Relaxed structures: Rb2Te5

One point defect at a time was put into Rb2Te5: Rb vacancy; Te vacancy (3-fold site); Rb interstitial. The perfect cell has 28 atoms. Its lattice was held, and the atoms relaxed.

Rb2Te5 (C2/m), relaxed in rev-vdW-DF2 (CP2K):
{"group": "C2/m", "cell": {"a": 11.534, "b": 9.195, "c": 5.944, "beta": 117.88}, "sites": [["Rb", "4i", 0.1918, 0.5, 0.3628], ["Te", "2a", 0, 0, 0], ["Te", "8j", 0.0917, 0.2475, 0.7646]]}

A neutral Rb vacancy in Rb2Te5 (C2/m), 28-atom cell, relaxed in r2SCAN (our DFT code):
27
Lattice="-2.63 9.2819 5.2003 -2.63 -9.2819 5.2003 11.7073 0 -0.0065" pbc="T T T"
Te 11.667 0 -0.007
Te 10.014 -2.183 1.281
Te 10.014 2.183 1.281
Rb 7.056 0 1.925
Rb 7.853 -4.662 3.333
Rb 7.853 4.662 3.333
Te 4.877 -6.873 3.932
Te 4.906 -2.446 3.941
Te -0.928 -2.18 3.936
Te -0.928 2.18 3.936
Te 4.906 2.446 3.941
Te 4.877 6.873 3.932
Te 3.198 -4.695 5.233
Te -2.571 0 5.162
Te 3.198 4.695 5.233
Te 7.423 -2.258 6.437
Te 7.423 2.258 6.437
Te 1.574 -6.88 6.477
Te 1.547 -2.431 6.464
Te 1.547 2.431 6.464
Te 1.574 6.88 6.477
Rb 4.402 0 6.86
Rb -1.379 -4.716 7.103
Rb -1.379 4.716 7.103
Rb -0.652 0 8.506
Te -3.605 -2.2 9.133
Te -3.605 2.2 9.133

A neutral Rb vacancy in Rb2Te5 (C2/m), 28-atom cell, relaxed in PBEsol (our DFT code):
27
Lattice="-2.6489 9.1205 5.1511 -2.6489 -9.1205 5.1511 11.3813 0 -0.2136" pbc="T T T"
Te 11.359 0 -0.197
Te 9.711 -2.168 1.035
Te 9.711 2.168 1.035
Rb 6.841 0 1.75
Rb 7.561 -4.563 3.127
Rb 7.561 4.563 3.127
Te 4.685 -6.761 3.82
Te 4.679 -2.353 3.829
Te 4.679 2.353 3.829
Te 4.685 6.761 3.82
Te -1.005 -6.934 3.923
Te -0.952 -2.176 3.945
Te -0.952 2.176 3.945
Te -1.005 6.934 3.923
Te 3.021 -4.588 5.066
Te -2.6 0 5.124
Te 3.021 4.588 5.066
Te 7.08 -2.227 6.129
Te 7.08 2.227 6.129
Te 1.398 -6.776 6.268
Te 1.386 -2.342 6.256
Te 1.386 2.342 6.256
Te 1.398 6.776 6.268
Rb 4.181 0 6.736
Rb -1.46 -4.62 6.99
Rb -1.46 4.62 6.99
Rb -0.787 0 8.368

A neutral Rb vacancy in Rb2Te5 (C2/m), 28-atom cell, relaxed in rev-vdW-DF2 (CP2K):
27
Lattice="-2.6824 9.1949 5.3044 -2.6824 -9.1949 5.3044 11.5317 0 -0.2132" pbc="T T T"
Te -0.003 0 0.018
Rb 7.004 0 1.801
Rb 7.587 -4.582 3.212
Rb 7.587 4.582 3.212
Te 4.732 -6.871 3.928
Te 4.704 -2.285 3.939
Te 4.704 2.285 3.939
Te 4.732 6.871 3.928
Te -1.024 -6.913 4.015
Te -1.024 6.913 4.015
Te -0.963 -2.236 4.055
Te -0.963 2.236 4.055
Te 3.047 -4.628 5.224
Te 3.047 4.628 5.224
Te -2.647 0 5.271
Te 7.159 -2.312 6.316
Te 7.159 2.312 6.316
Te 7.185 -6.95 6.385
Te 1.436 -2.264 6.445
Te 1.436 2.264 6.445
Te 7.185 6.95 6.385
Te 1.409 -6.899 6.47
Te 1.409 6.899 6.47
Rb 4.339 0 7.043
Rb -1.407 -4.636 7.206
Rb -1.407 4.636 7.206
Rb -0.872 0 8.594

A neutral Te vacancy (3-fold site) in Rb2Te5 (C2/m), 28-atom cell, relaxed in r2SCAN (our DFT code):
27
Lattice="-2.63 9.2819 5.2003 -2.63 -9.2819 5.2003 11.7073 0 -0.0065" pbc="T T T"
Te 10.061 -2.205 1.246
Te 10.056 2.219 1.242
Te 4.373 -2.531 1.702
Rb 7.112 0.008 1.832
Rb 7.709 -4.451 3.308
Rb 1.995 -0.109 3.316
Rb 7.858 4.616 3.332
Te 4.916 2.321 3.829
Te 4.94 -6.834 3.908
Te -0.942 -2.25 3.935
Te -0.916 2.156 3.917
Te 4.936 6.865 3.913
Te 3.098 -4.783 5.21
Te 9.042 -0.024 5.179
Te 3.075 4.811 5.328
Te 7.317 2.198 6.343
Te 1.561 -6.81 6.369
Te 1.556 -2.433 6.433
Te 1.553 2.426 6.446
Te 7.303 -2.18 6.466
Rb -1.363 4.664 6.964
Rb -1.431 -4.612 7.072
Rb 4.431 0.029 7.159
Rb -0.608 -0.037 8.589
Te -3.639 2.265 9.012
Te -3.491 -2.186 9.097
Te -5.205 0.002 10.366

A neutral Te vacancy (3-fold site) in Rb2Te5 (C2/m), 28-atom cell, relaxed in PBEsol (our DFT code):
27
Lattice="-2.6489 9.1205 5.1511 -2.6489 -9.1205 5.1511 11.3813 0 -0.2136" pbc="T T T"
Te 3.964 -2.355 1.254
Rb 6.848 -0.003 1.695
Rb 7.656 4.557 3.117
Rb 7.486 -4.429 3.154
Rb 1.875 -0.087 3.29
Te 4.748 -6.693 3.782
Te 4.689 2.41 3.786
Te 4.764 6.776 3.82
Te -0.986 -2.249 3.946
Te -0.978 2.087 3.907
Te -0.707 6.923 3.942
Te 8.629 -0.12 4.95
Te 2.95 -4.629 5.074
Te 2.92 4.743 5.106
Te -2.503 9.046 5.142
Te 7.11 -7.017 6.132
Te 6.985 2.158 6.077
Te 1.409 -6.655 6.22
Te 6.908 -2.207 6.162
Te 1.377 2.405 6.232
Te 7.121 6.913 6.158
Te 1.381 -2.351 6.266
Rb -1.564 -4.553 6.949
Rb -1.488 4.532 6.893
Rb 4.208 0.03 6.997
Rb -0.719 0.036 8.361
Te -3.669 2.226 8.986

A neutral Te vacancy (3-fold site) in Rb2Te5 (C2/m), 28-atom cell, relaxed in rev-vdW-DF2 (CP2K):
27
Lattice="-2.6824 9.1949 5.3044 -2.6824 -9.1949 5.3044 11.5317 0 -0.2132" pbc="T T T"
Te 4.089 -2.369 1.389
Rb 6.994 0.007 1.765
Rb 7.473 -4.406 3.248
Rb 7.682 4.595 3.224
Rb 1.844 -0.098 3.35
Te 4.729 2.342 3.842
Te 4.819 -6.828 3.889
Te 4.811 6.892 3.92
Te -1.005 2.165 4.02
Te -1.005 -2.329 4.053
Te -0.726 6.945 4.08
Te 8.747 -0.11 5.109
Te 3.018 -4.661 5.211
Te 2.97 4.761 5.258
Te -2.554 9.136 5.3
Te 7.211 -6.981 6.333
Te 7.073 2.245 6.262
Te 1.427 -6.763 6.364
Te 1.431 -2.314 6.445
Te 7.014 -2.284 6.397
Te 1.422 2.338 6.426
Te 7.214 6.917 6.359
Rb -1.443 4.561 7.106
Rb -1.501 -4.577 7.188
Rb 4.337 0.025 7.2
Rb -0.795 0.044 8.604
Te -3.756 2.334 9.238

A neutral Rb interstitial in Rb2Te5 (C2/m), 28-atom cell, relaxed in r2SCAN (our DFT code):
29
Lattice="-2.63 9.2819 5.2003 -2.63 -9.2819 5.2003 11.7073 0 -0.0065" pbc="T T T"
Te 4.061 2.413 1.394
Rb 6.941 -0.339 1.888
Rb 7.878 -4.6 3.303
Rb 2.013 -0.139 3.269
Rb 7.644 5.142 3.286
Te 8.817 1.96 3.665
Te -0.676 -2.488 3.806
Te 4.838 -2.604 4.011
Te 4.89 2.33 4.023
Te 4.552 6.627 3.991
Te -0.221 2.592 4.102
Te 5.125 -6.996 4.204
Te 3.036 4.409 5.245
Te 3.254 -4.842 5.287
Rb -1.825 -0.173 6.171
Te 7.336 -7.075 6.263
Te 7.17 -2.347 6.312
Te 1.508 -2.539 6.446
Te 7.381 7.064 6.434
Te 7.274 2.489 6.45
Te 1.407 6.641 6.547
Rb -1.477 -4.604 6.72
Te 1.285 2.113 6.692
Rb 4.435 0.019 7.007
Rb -1.451 4.543 7.04
Te -3.563 -2.236 8.943
Te -3.554 2.093 9.062
Rb -0.485 0.03 9.294
Te 6.485 -0.201 10.258

A neutral Rb interstitial in Rb2Te5 (C2/m), 28-atom cell, relaxed in PBEsol (our DFT code):
29
Lattice="-2.6489 9.1205 5.1511 -2.6489 -9.1205 5.1511 11.3813 0 -0.2136" pbc="T T T"
Te 3.857 2.262 1.255
Rb 6.792 -0.442 1.797
Rb 7.418 5.229 2.857
Rb 1.906 -0.172 3.171
Rb 7.532 -4.537 3.267
Te 8.196 2.093 3.616
Te -0.691 -2.559 3.77
Te 4.567 -2.617 3.837
Te 4.886 2.192 3.888
Te -0.346 2.465 3.933
Te 4.403 6.492 3.88
Te -0.963 -6.991 3.983
Te 4.906 -6.959 4.051
Te 8.72 9.014 4.879
Te 3.022 -4.918 5.075
Te 2.91 4.255 5.122
Te 6.849 -2.118 5.922
Rb -1.781 -0.138 5.971
Te 7.064 6.798 6.103
Te 6.985 -6.976 6.161
Te 1.399 -2.499 6.252
Te 6.869 2.683 6.283
Te 1.28 6.447 6.252
Te 1.146 2.077 6.476
Rb -1.534 -4.459 6.798
Rb 4.183 0.079 6.831
Rb -1.49 4.452 6.862
Te -3.588 -2.056 8.801
Rb -0.593 0.024 9.084

A neutral Rb interstitial in Rb2Te5 (C2/m), 28-atom cell, relaxed in rev-vdW-DF2 (CP2K):
29
Lattice="-2.6824 9.1949 5.3044 -2.6824 -9.1949 5.3044 11.5317 0 -0.2132" pbc="T T T"
Te 3.89 2.261 1.311
Rb 6.906 -0.422 1.825
Rb 7.468 5.194 2.933
Rb 1.854 -0.152 3.244
Rb 7.574 -4.591 3.306
Te 8.389 2.063 3.73
Te -0.775 -2.557 3.855
Te 4.617 -2.561 3.964
Te 4.896 2.176 4.014
Te 4.472 6.631 3.979
Te -0.974 -7.035 4.076
Te -0.29 2.604 4.092
Te 4.976 -7.046 4.204
Te 8.853 9.045 5.006
Te 3.051 -4.93 5.233
Te 2.956 4.33 5.272
Te 6.982 -2.221 6.125
Rb -1.808 -0.15 6.181
Te 7.134 -6.997 6.344
Te 7.132 6.794 6.264
Te 1.407 -2.419 6.447
Te 6.989 2.68 6.453
Te 1.278 6.582 6.478
Te 1.187 2.049 6.706
Rb -1.499 -4.496 6.944
Rb 4.298 0.06 7.039
Rb -1.473 4.489 7.152
Te -3.641 -2.214 9.079
Rb -0.66 0.029 9.374
